Relaxed structures: CaZrS3

In CaZrS3, a fraction x of the Zr atoms was replaced by Hf. Every composition used one cell of 20 atoms with 4 of these sites, and the atoms and the lattice relaxed.

CaHfS3 (Pnma), relaxed in PBEsol:
{"group": "Pnma", "cell": {"a": 8.222, "b": 3.674, "c": 13.742}, "sites": [["Ca", "4c", 0.0962, 0.25, 0.1982], ["Hf", "4c", 0.1909, 0.75, 0.4531], ["S", "4c", 0.0002, 0.25, 0.3949], ["S", "4c", 0.1598, 0.75, 0.0395], ["S", "4c", 0.1785, 0.25, 0.7926]]}
